Relaxed structures: TiMoS4

In TiMoS4, one S atom in 16 (next to 3 Mo) was replaced by P, As or I. All runs used one cell of 24 atoms, in which the atoms and the lattice relaxed.

P substituting for S (next to 3 Mo) in TiMoS4 (P-6m2), 1 in 16, relaxed in PBE+D3(BJ) (VASP):
{"group": "P3m1", "cell": {"a": 6.464, "c": 11.643}, "sites": [["Mo", "1c", "2/3", "1/3", 0.0029], ["Mo", "3d", 0.1672, 0.3345, 0.0022], ["P", "1a", 0, 0, 0.1347], ["S", "1a", 0, 0, 0.8716], ["S", "1c", "2/3", "1/3", 0.3659], ["S", "1c", "2/3", "1/3", 0.6264], ["S", "3d", 0.0006, 0.5003, 0.1331], ["S", "3d", 0.1645, 0.329, 0.3678], ["S", "3d", 0.1682, 0.3363, 0.6286], ["S", "3d", 0.5015, 0.003, 0.8704], ["Ti", "1a", 0, 0, 0.5043], ["Ti", "3d", 0.0001, 0.5, 0.496]]}

As substituting for S (next to 3 Mo) in TiMoS4 (P-6m2), 1 in 16, relaxed in PBE+D3(BJ) (VASP):
{"group": "P3m1", "cell": {"a": 6.476, "c": 11.644}, "sites": [["As", "1a", 0, 0, 0.1479], ["Mo", "1c", "2/3", "1/3", 0.0009], ["Mo", "3d", 0.1686, 0.3371, 0.0003], ["S", "1a", 0, 0, 0.873], ["S", "1c", "2/3", "1/3", 0.3656], ["S", "1c", "2/3", "1/3", 0.6261], ["S", "3d", 0.0006, 0.5003, 0.1311], ["S", "3d", 0.1644, 0.3288, 0.3687], ["S", "3d", 0.1686, 0.3373, 0.6288], ["S", "3d", 0.5013, 0.0026, 0.8687], ["Ti", "1a", 0, 0, 0.5071], ["Ti", "3d", 0.5001, 0.0002, 0.4956]]}

I substituting for S (next to 3 Mo) in TiMoS4 (P-6m2), 1 in 16, relaxed in PBE+D3(BJ) (VASP):
{"group": "P3m1", "cell": {"a": 6.467, "c": 11.982}, "sites": [["I", "1a", 0, 0, 0.1593], ["Mo", "1c", "2/3", "1/3", 0.9939], ["Mo", "3d", 0.1698, 0.3395, 0.9949], ["S", "1a", 0, 0, 0.8707], ["S", "1c", "2/3", "1/3", 0.3741], ["S", "1c", "2/3", "1/3", 0.6292], ["S", "3d", 0.0012, 0.5006, 0.8648], ["S", "3d", 0.1668, 0.3336, 0.6288], ["S", "3d", 0.1673, 0.3346, 0.3756], ["S", "3d", 0.5003, 0.0005, 0.123], ["Ti", "1a", 0, 0, 0.5036], ["Ti", "3d", 0.5008, 0.0016, 0.5027]]}
